Trigonal CdSiNSb from first principles

CdSiNSb was derived from MgSiNSb (P3m1; itself made from GaN by substitution) by replacing Mg by Cd.

Method
PBEsol: plane-wave DFT (VASP), gave the structure
HSE06: hybrid DFT (VASP), at the PBEsol geometry
PET-MAD-S 1.6: machine-learned potential, relaxed for itself
PBE: plane-wave DFT (Quantum ESPRESSO), relaxed for itself

Computing times, on virtual CPUs of a shared server
Method | k-points | One run
PBEsol (VASP) | 11×11×6 | not given
PBE (Quantum ESPRESSO) | 11×11×6 | 2.2 min on 1 CPU
SCAN (VASP) | 11×11×6 | not given
HSE06 (VASP) | 6×6×3 | not given
PET-MAD-S 1.6 | n/a | under 1 s on 1 CPU
One run is the wall time to compute the 4-atom cell from scratch, at fixed geometry with those k-points, plus any analysis of its bands, orbitals and charges, which differs between methods.

Properties
Band gap (eV): PBEsol gives 0.00, HSE06 gives 0.27, PBE gives 0.00
Formation energy (eV/atom): PBEsol gives 0.077, PET-MAD-S 1.6 gives −0.001, PBE gives 0.109
Volume per atom (Å³): PBEsol gives 20.83, PET-MAD-S 1.6 gives 21.11, PBE gives 21.70
Bulk modulus (GPa): PBEsol gives 71, PET-MAD-S 1.6 gives 70
Shear modulus (GPa): PBEsol gives 28, PET-MAD-S 1.6 gives 25
Highest TO phonon at Γ (cm⁻¹): PBEsol gives 851, PET-MAD-S 1.6 gives 900

It has no band gap in PBEsol.

Stability
At 0 K, PBEsol finds no imaginary vibration at the zone centre. In PBEsol it is unstable against its elements.

Structure
Trigonal, P3m1 (No. 156), with a = 3.853 Å, c = 6.479 Å
N 1b (1/3, 2/3, 0.845)
Cd 1a (0, 0, 0.941)
Si 1b (1/3, 2/3, 0.582)
Sb 1a (0, 0, 0.383)

Cd has 3 N at 2.31 and 1 Sb at 2.86 Å; Si has 1 N at 1.71 and 3 Sb at 2.57 Å.